Tetragonal Cd4MgZnN4 from first principles

This crystal was modelled from Cd2ZnN2 (I4/mmm; itself made from Ca2ZnN2 by substitution) by making a 2 + 2 superlattice of Zn and Mg (001) planes (on the ordered crystal's own axes).

Structure relaxed by PBEsol in the program VASP. Relaxed separately: the machine-learned potential SevenNet-l3i5.

Computing times, on virtual CPUs of a shared server
Method | k-points | One run
PBEsol (VASP) | 10×10×1 | 4.1 min on 4 CPUs
SevenNet-l3i5 | n/a | 1.4 s on 1 CPU
One run is the wall time to compute the 20-atom cell from scratch, at fixed geometry with those k-points, plus any analysis of its bands, orbitals and charges, which differs between methods.

A machine-learned potential finds that this structure, once disturbed, distorts and gains at least 94 meV per atom. The density of states is a broadened average over interpolated bands, and can be 20% or more from the value at the Fermi level itself.

The crystal is tetragonal (P4/nmm). Its primitive cell in extended XYZ format, in Å:
20
Lattice="3.3797 0 0 0 3.3797 0 0 0 25.7773" pbc="T T T"
N 0 0 1.907
N 0 0 14.779
N 1.69 1.69 8.453
N 1.69 1.69 21.115
N 1.69 1.69 4.537
N 1.69 1.69 17.442
N 0 0 11.107
N 0 0 23.768
Mg 0 0 25.73
Mg 1.69 1.69 6.492
Zn 0 0 12.939
Zn 1.69 1.69 19.283
Cd 0 0 4.281
Cd 0 0 17.193
Cd 1.69 1.69 10.823
Cd 1.69 1.69 23.535
Cd 1.69 1.69 2.164
Cd 1.69 1.69 15.029
Cd 0 0 8.687
Cd 0 0 21.399

Formation energy (eV/atom): PBEsol gives 0.361, SevenNet-l3i5 gives 0.398
Volume per atom (Å³): PBEsol gives 14.72, SevenNet-l3i5 gives 15.48
Bulk modulus (GPa): SevenNet-l3i5 gives 84
Density of states within 0.4 eV of E_F (states/eV per atom): PBEsol gives 0.18

It has no band gap in PBEsol, and the states at the Fermi level are mainly N p. Local-orbital PBEsol in the program SIESTA disagrees on the formation energy, giving 0.135 eV/atom.

At 0 K, SevenNet-l3i5 finds it unstable, with imaginary vibration in a supercell of 80 atoms (down to 144i cm⁻¹). In PBEsol it is unstable against its elements.